Relaxed structures from a DFT study of C on Si's site in Si3N4 (P63/m); neutral

They can include metastable forms, forms that only their symmetry keeps from distorting, and reference structures, such as a clean host or a free molecule. Many lattices were held, and may come from another functional.

A supercell with the defect (1 C, 48 N and 35 Si atoms), relaxed in r2SCAN:
84
Lattice="3.8027 -6.5864 5.8111 -7.6053 0 5.8111 -3.8027 -6.5864 -5.8111" pbc="T T T"
N -2.782 -8.77 -2.183
N -6.141 -6.344 -2.216
N -2.437 -4.629 -2.168
N -4.834 -4.375 -0.783
Si -3.596 -9.255 -0.729
N -5.182 -8.552 -0.736
N -9.05 -6.772 -0.715
N -1.388 -6.826 -0.715
Si -6.231 -5.411 -0.749
Si -1.593 -5.097 -0.722
N -1.367 -1.984 -0.718
N -0.91 -10.944 -0.557
C -0.174 -10.492 0.725
N -0.017 -8.972 0.724
N -7.61 -8.773 0.732
N -2.808 -8.754 0.724
Si -6.015 -8.096 0.719
Si -1.364 -7.825 0.723
Si -9.001 -7.74 0.726
N -6.192 -6.368 0.707
N -2.444 -4.641 0.72
Si -4.022 -3.91 0.7
N -3.801 -2.193 0.725
Si -2.206 -1.526 0.728
N -0.912 -10.938 2.008
Si -2.344 -11.977 2.13
Si -5.367 -11.646 2.184
N -3.765 -10.974 2.182
Si -3.594 -9.253 2.178
N -5.179 -8.551 2.175
N -9.05 -6.774 2.166
N -1.382 -6.826 2.161
Si -6.242 -5.423 2.168
Si 1.393 -5.447 2.193
Si -1.594 -5.096 2.168
Si -9.259 -5.041 2.164
N -7.643 -4.394 2.154
N -4.835 -4.398 2.17
N 0 -4.414 2.175
Si -7.399 -2.679 2.179
Si 0.209 -2.695 2.179
N -1.374 -1.983 2.178
N -6.223 -11.185 3.626
Si -0.188 -10.466 3.562
N -7.606 -8.764 3.627
N -2.781 -8.762 3.634
N 0.021 -8.754 3.625
Si -6.013 -8.098 3.627
Si 1.615 -8.083 3.648
Si -8.995 -7.735 3.621
Si -1.377 -7.741 3.634
N -6.194 -6.375 3.624
N -2.426 -4.632 3.626
Si -4.014 -3.913 3.636
N -6.586 -2.189 3.634
N -3.803 -2.182 3.645
Si -2.206 -1.5 3.62
Si -5.195 -1.147 3.641
Si -7.797 -10.477 3.697
N 1.484 -6.348 3.675
Si -5.452 -11.622 5.102
N -3.835 -10.978 5.104
Si -3.597 -9.261 5.086
N -5.185 -8.564 5.08
N -1.405 -6.79 5.086
Si -6.223 -5.458 5.099
Si 1.458 -5.391 5.136
Si -1.57 -5.064 5.083
N -7.606 -4.414 5.087
N -4.815 -4.429 5.107
N 0.034 -4.39 5.085
Si -7.393 -2.697 5.088
N -6.368 -11.113 6.539
N -2.787 -8.76 6.539
Si -6.042 -8.192 6.544
Si -1.382 -7.739 6.541
N 1.434 -6.388 6.539
N -2.405 -4.602 6.542
N -6.584 -2.198 6.539
N -6.23 -6.442 6.554
Si -4.004 -3.91 6.564
N -5.181 -8.565 8.002
N -1.412 -6.788 7.996
N -4.813 -4.411 8.033

A supercell with the defect (1 C, 120 N and 89 Si atoms), relaxed in r2SCAN:
210
Lattice="0 -13.1728 0 -11.408 -6.5864 0 0 0 -14.5277" pbc="T T T"
N -10.175 -17.703 -13.801
N -6.589 -15.348 -13.801
Si -9.849 -14.791 -13.801
Si -5.182 -14.33 -13.801
N -10.046 -13.044 -13.801
N -2.371 -12.982 -13.801
N -6.204 -11.191 -13.801
Si -7.807 -10.509 -13.801
C -0.179 -10.497 -13.801
N -0.021 -8.98 -13.802
N -10.388 -8.788 -13.801
N -7.615 -8.785 -13.802
N -2.811 -8.755 -13.801
Si -6.021 -8.109 -13.801
Si -1.365 -7.829 -13.801
Si -9.003 -7.744 -13.801
N -6.208 -6.384 -13.801
N -2.443 -4.644 -13.801
Si -4.023 -3.92 -13.801
N -3.802 -2.203 -13.802
Si -2.207 -1.533 -13.801
N -0.915 -10.946 -12.521
Si -9.26 -18.213 -12.368
N -7.643 -17.568 -12.374
Si -7.399 -15.853 -12.351
N -5.206 -13.378 -12.35
Si -10.031 -12.053 -12.359
Si -2.346 -11.983 -12.4
N -8.621 -11.029 -12.359
N -3.764 -10.978 -12.35
Si -11.198 -9.285 -12.351
N -9.054 -6.775 -12.363
N -1.384 -6.829 -12.368
Si -6.249 -5.43 -12.352
Si -1.593 -5.101 -12.359
N -0.001 -4.417 -12.355
N -1.371 -1.987 -12.352
N -8.986 -15.161 -12.343
Si -5.365 -11.651 -12.349
Si -3.596 -9.257 -12.349
N -5.184 -8.56 -12.347
N -4.842 -4.405 -12.347
Si -0.193 -10.472 -10.969
N -10.039 -17.781 -10.896
N -11.4 -15.353 -10.906
N -6.585 -15.352 -10.9
N -3.79 -15.357 -10.898
Si -9.809 -14.689 -10.893
Si -5.182 -14.328 -10.9
N -9.99 -12.969 -10.89
N -2.325 -12.932 -10.932
N -6.219 -11.195 -10.902
Si -7.815 -10.504 -10.907
N -10.391 -8.771 -10.902
N -7.617 -8.78 -10.911
N -2.783 -8.76 -10.898
Si -6.023 -8.104 -10.898
Si -9 -7.734 -10.908
Si -1.379 -7.743 -10.897
N -6.209 -6.377 -10.897
N -2.433 -4.638 -10.908
Si -4.01 -3.907 -10.902
Si -2.195 -1.499 -10.909
Si -2.404 -11.999 -9.465
N -1.013 -10.967 -9.493
N -9.024 -6.789 -9.45
Si -9.2 -18.236 -9.448
N -7.607 -17.56 -9.448
Si -7.394 -15.844 -9.443
N -8.977 -15.138 -9.44
N -5.207 -13.376 -9.447
Si -10.024 -12.012 -9.445
Si -5.39 -11.65 -9.446
N -8.618 -10.996 -9.447
N -3.799 -10.974 -9.448
Si -11.199 -9.258 -9.446
Si -3.594 -9.256 -9.445
N -5.18 -8.55 -9.446
N -1.409 -6.79 -9.446
Si -6.223 -5.425 -9.446
Si -1.593 -5.067 -9.448
N -4.82 -4.402 -9.446
N -0.002 -4.388 -9.447
N -1.373 -1.959 -9.448
N -10.039 -17.788 -7.996
N -11.407 -15.358 -7.994
N -3.798 -15.359 -7.991
N -6.585 -15.344 -7.991
Si -9.815 -14.683 -7.99
Si -5.182 -14.323 -7.991
N -9.996 -12.958 -7.99
N -2.377 -12.949 -8.003
N -6.227 -11.199 -7.992
Si -7.812 -10.493 -7.993
Si -0.212 -10.487 -8.011
N -10.39 -8.759 -7.992
N -7.605 -8.775 -7.994
N -2.786 -8.756 -7.992
Si -6.014 -8.097 -7.991
Si -8.99 -7.737 -7.994
Si -1.383 -7.736 -7.991
N -6.195 -6.372 -7.991
N -2.427 -4.612 -7.993
Si -4.01 -3.904 -7.992
Si -2.206 -1.504 -7.995
Si -9.205 -18.235 -6.537
N -7.61 -17.558 -6.538
Si -7.396 -15.841 -6.537
N -8.98 -15.135 -6.538
N -5.208 -13.374 -6.537
Si -10.024 -12.008 -6.537
Si -2.414 -12.005 -6.537
Si -5.392 -11.649 -6.537
N -8.62 -10.99 -6.537
N -3.801 -10.972 -6.538
N -1.014 -10.982 -6.537
Si -11.199 -9.253 -6.538
Si -3.593 -9.255 -6.538
N -5.178 -8.549 -6.538
N -9.019 -6.788 -6.537
N -1.412 -6.787 -6.537
Si -6.224 -5.422 -6.537
Si -1.592 -5.062 -6.537
N -4.82 -4.401 -6.537
N 0 -4.384 -6.538
N -1.373 -1.955 -6.538
N -10.039 -17.788 -5.079
N -11.407 -15.358 -5.081
N -3.798 -15.359 -5.084
N -6.585 -15.344 -5.084
Si -9.815 -14.683 -5.085
Si -5.182 -14.323 -5.083
N -9.996 -12.958 -5.085
N -2.377 -12.949 -5.072
N -6.227 -11.199 -5.083
Si -7.812 -10.493 -5.082
Si -0.212 -10.487 -5.064
N -10.39 -8.759 -5.083
N -7.605 -8.775 -5.081
N -2.786 -8.756 -5.083
Si -6.014 -8.097 -5.084
Si -8.99 -7.737 -5.081
Si -1.383 -7.736 -5.084
N -6.195 -6.372 -5.084
N -2.427 -4.612 -5.082
Si -4.01 -3.904 -5.083
Si -2.206 -1.504 -5.08
Si -9.2 -18.237 -3.627
N -7.607 -17.56 -3.627
Si -7.394 -15.844 -3.632
N -8.976 -15.138 -3.635
N -5.207 -13.376 -3.627
Si -10.024 -12.012 -3.63
Si -2.404 -11.999 -3.61
Si -5.39 -11.65 -3.629
N -8.618 -10.996 -3.628
N -3.799 -10.974 -3.627
N -1.013 -10.968 -3.582
Si -11.199 -9.258 -3.629
Si -3.594 -9.256 -3.63
N -5.18 -8.55 -3.629
N -9.024 -6.789 -3.625
N -1.409 -6.79 -3.629
Si -6.223 -5.425 -3.629
Si -1.593 -5.067 -3.627
N -4.82 -4.402 -3.629
N -0.002 -4.388 -3.628
N -1.373 -1.959 -3.627
N -10.039 -17.781 -2.179
N -11.4 -15.353 -2.17
N -6.585 -15.352 -2.175
N -3.79 -15.357 -2.177
Si -9.809 -14.689 -2.182
Si -5.182 -14.328 -2.175
N -9.99 -12.969 -2.185
N -6.219 -11.195 -2.172
Si -7.815 -10.504 -2.168
N -10.391 -8.771 -2.173
N -7.617 -8.78 -2.164
N -2.783 -8.76 -2.177
Si -6.023 -8.104 -2.177
Si -9 -7.734 -2.167
Si -1.379 -7.743 -2.178
N -6.209 -6.377 -2.178
N -2.433 -4.638 -2.167
Si -4.01 -3.907 -2.173
Si -2.195 -1.499 -2.166
N -2.325 -12.932 -2.143
Si -0.193 -10.472 -2.106
Si -9.26 -18.213 -0.707
N -7.643 -17.568 -0.701
Si -7.399 -15.853 -0.724
N -8.986 -15.161 -0.732
N -5.206 -13.378 -0.725
Si -10.031 -12.053 -0.716
Si -2.346 -11.983 -0.675
Si -5.366 -11.651 -0.726
N -8.621 -11.029 -0.715
N -3.764 -10.978 -0.724
Si -11.198 -9.285 -0.724
Si -3.596 -9.257 -0.726
N -5.184 -8.56 -0.728
N -9.054 -6.775 -0.712
N -1.384 -6.829 -0.707
Si -6.249 -5.43 -0.723
Si -1.593 -5.101 -0.716
N -4.842 -4.405 -0.728
N -0.001 -4.417 -0.719
N -1.371 -1.987 -0.723
N -0.915 -10.946 -0.554

A supercell with the defect (1 C, 48 N and 35 Si atoms), relaxed in HSE06:
84
Lattice="3.7991 -6.5802 5.8041 -7.5982 0 5.8041 -3.7991 -6.5802 -5.8041" pbc="T T T"
N -2.779 -8.758 -2.181
N -6.133 -6.334 -2.214
N -2.437 -4.621 -2.165
N -4.832 -4.366 -0.783
Si -3.592 -9.243 -0.728
N -5.177 -8.54 -0.735
N -9.044 -6.759 -0.713
N -1.385 -6.816 -0.713
Si -6.227 -5.403 -0.748
Si -1.593 -5.088 -0.721
N -1.365 -1.98 -0.717
N -0.905 -10.929 -0.549
C -0.175 -10.481 0.724
N -0.019 -8.969 0.723
N -7.604 -8.761 0.731
N -2.806 -8.74 0.723
Si -6.01 -8.086 0.718
Si -1.359 -7.816 0.722
Si -8.992 -7.728 0.726
N -6.187 -6.359 0.706
N -2.444 -4.634 0.719
Si -4.021 -3.902 0.699
N -3.798 -2.187 0.724
Si -2.204 -1.522 0.727
N -0.907 -10.922 1.998
Si -2.34 -11.961 2.126
Si -5.362 -11.629 2.182
N -3.76 -10.959 2.18
Si -3.589 -9.24 2.175
N -5.174 -8.54 2.172
N -9.043 -6.761 2.163
N -1.379 -6.816 2.158
Si -6.239 -5.415 2.166
Si 1.39 -5.441 2.191
Si -1.594 -5.087 2.165
Si -9.253 -5.03 2.16
N -7.638 -4.387 2.15
N -4.832 -4.39 2.168
N -0.001 -4.407 2.173
Si -7.391 -2.674 2.176
Si 0.211 -2.69 2.176
N -1.372 -1.978 2.176
N -6.218 -11.169 3.622
Si -0.19 -10.452 3.555
N -7.6 -8.752 3.622
N -2.778 -8.75 3.63
N 0.021 -8.741 3.621
Si -6.008 -8.088 3.622
Si 1.614 -8.072 3.645
Si -8.985 -7.723 3.616
Si -1.375 -7.728 3.63
N -6.189 -6.366 3.619
N -2.425 -4.623 3.622
Si -4.012 -3.904 3.633
N -6.58 -2.184 3.63
N -3.8 -2.175 3.641
Si -2.204 -1.495 3.616
Si -5.19 -1.14 3.637
Si -7.792 -10.463 3.695
N 1.486 -6.338 3.673
Si -5.45 -11.605 5.098
N -3.833 -10.964 5.099
Si -3.593 -9.25 5.08
N -5.18 -8.554 5.074
N -1.405 -6.778 5.08
Si -6.219 -5.452 5.094
Si 1.459 -5.382 5.131
Si -1.568 -5.053 5.077
N -7.6 -4.407 5.081
N -4.812 -4.422 5.102
N 0.035 -4.382 5.079
Si -7.385 -2.692 5.082
N -6.37 -11.095 6.531
N -2.783 -8.748 6.531
Si -6.04 -8.186 6.536
Si -1.38 -7.726 6.533
N -6.226 -6.436 6.547
N 1.434 -6.379 6.532
N -2.403 -4.592 6.534
N -6.577 -2.192 6.531
Si -4.002 -3.902 6.557
N -5.176 -8.555 7.993
N -1.412 -6.776 7.987
N -4.81 -4.404 8.025

A supercell with the defect (1 C, 48 N and 35 Si atoms), relaxed in PBEsol:
84
Lattice="3.8129 -6.6042 5.8211 -7.6259 0 5.8211 -3.8129 -6.6042 -5.8211" pbc="T T T"
N -2.779 -8.789 -2.188
N -6.157 -6.365 -2.222
N -2.453 -4.632 -2.172
Si -6.257 -5.431 -0.751
N -4.861 -4.382 -0.788
Si -3.595 -9.277 -0.73
N -5.19 -8.58 -0.738
N -9.073 -6.775 -0.715
N -1.386 -6.832 -0.715
Si -1.603 -5.098 -0.724
N -1.364 -1.996 -0.719
N -0.915 -10.968 -0.545
C -0.184 -10.517 0.727
N -0.02 -9.006 0.725
N -7.631 -8.793 0.734
N -2.807 -8.768 0.725
Si -6.028 -8.126 0.72
Si -1.355 -7.837 0.724
Si -9.018 -7.748 0.728
N -6.212 -6.391 0.707
N -2.461 -4.643 0.721
Si -4.047 -3.914 0.7
N -3.812 -2.195 0.726
Si -2.208 -1.537 0.729
N -0.918 -10.96 1.999
Si -2.351 -12.01 2.132
Si -5.384 -11.661 2.189
N -3.772 -10.999 2.188
Si -3.592 -9.275 2.181
N -5.187 -8.58 2.178
N -9.073 -6.777 2.169
N -1.38 -6.832 2.164
Si 1.387 -5.47 2.197
Si -6.268 -5.443 2.172
Si -1.605 -5.097 2.171
Si -9.291 -5.038 2.165
N -7.666 -4.403 2.156
N -4.861 -4.407 2.174
N -0.002 -4.424 2.178
Si -7.408 -2.685 2.183
Si 0.222 -2.703 2.183
N -1.371 -1.994 2.182
N -6.248 -11.202 3.633
Si -0.203 -10.487 3.564
N -7.628 -8.784 3.632
N -2.778 -8.78 3.641
N 0.021 -8.772 3.631
Si -6.027 -8.128 3.633
Si -9.012 -7.742 3.626
Si -1.374 -7.748 3.641
N -6.215 -6.399 3.63
N -2.44 -4.633 3.632
Si -4.038 -3.917 3.644
N -6.594 -2.191 3.641
Si -2.208 -1.51 3.626
Si -5.203 -1.136 3.648
Si -7.832 -10.501 3.707
Si 1.624 -8.11 3.656
N 1.49 -6.369 3.685
N -3.814 -2.183 3.653
Si -5.474 -11.637 5.115
N -3.848 -11.004 5.115
Si -3.596 -9.285 5.095
N -5.194 -8.594 5.089
N -1.406 -6.793 5.096
Si -6.249 -5.482 5.11
Si 1.461 -5.406 5.147
Si -1.577 -5.061 5.091
N -7.628 -4.424 5.096
N -4.839 -4.442 5.118
N 0.037 -4.398 5.093
Si -7.401 -2.705 5.097
N -6.4 -11.126 6.55
N -2.784 -8.777 6.55
Si -6.06 -8.229 6.556
Si -1.378 -7.745 6.553
N -6.255 -6.472 6.566
N 1.436 -6.411 6.551
N -2.417 -4.6 6.554
Si -4.026 -3.916 6.578
N -6.591 -2.2 6.55
N -5.189 -8.595 8.017
N -1.414 -6.792 8.011
N -4.838 -4.423 8.049
